Relaxed structures: InGa3Se2S2

The amount of Sb in InGa3Se2S2 was varied, by putting it in place of one S atom (next to 3 Ga) in cells of 32 and 16 atoms. In each cell the atoms and the lattice relaxed.

Sb substituting for S (next to 3 Ga) in InGa3Se2S2 (P3m1), 12.5% Sb, relaxed in PBE+D3(BJ) (VASP) (doubtful):
{"group": "P3m1", "cell": {"a": 7.598, "c": 15.771}, "sites": [["Ga", "1a", 0, 0, 0.6741], ["Ga", "1a", 0, 0, 0.8288], ["Ga", "1c", "2/3", "1/3", 0.3349], ["Ga", "3d", 0.1686, 0.3371, 0.3373], ["Ga", "3d", 0.5001, 0.0003, 0.8278], ["Ga", "3d", 0.5007, 0.0014, 0.6721], ["In", "1c", "2/3", "1/3", 0.1681], ["In", "3d", 0.1687, 0.3374, 0.17], ["S", "1a", 0, 0, 0.0938], ["S", "3d", 0.0009, 0.5004, 0.3964], ["S", "3d", 0.5004, 0.0008, 0.0893], ["Sb", "1a", 0, 0, 0.4224], ["Se", "1c", "2/3", "1/3", 0.5972], ["Se", "1c", "2/3", "1/3", 0.9013], ["Se", "3d", 0.166, 0.3321, 0.599], ["Se", "3d", 0.167, 0.334, 0.9012]]}

Sb substituting for S (next to 3 Ga) in InGa3Se2S2 (P3m1), 25% Sb, relaxed in PBE+D3(BJ) (VASP):
16
Lattice="1.877 0 3.2511 -3.7541 0 0 0 -32.5648 0" pbc="T T T"
Se 0 -30.739 0
Se 0 -25.923 0
Ga 0 -21.81 0
In 0 -19.182 0
Se 0 -14.858 0
Se 0 -10.036 0
Ga 0 -5.115 0
In 0 -2.493 0
Ga 0 -29.557 2.167
Ga 0 -27.114 2.167
S 0 -22.824 2.167
S 0 -17.919 2.167
Ga 0 -13.676 2.167
Ga 0 -11.233 2.167
Sb 0 -6.811 2.167
S 0 -1.228 2.167
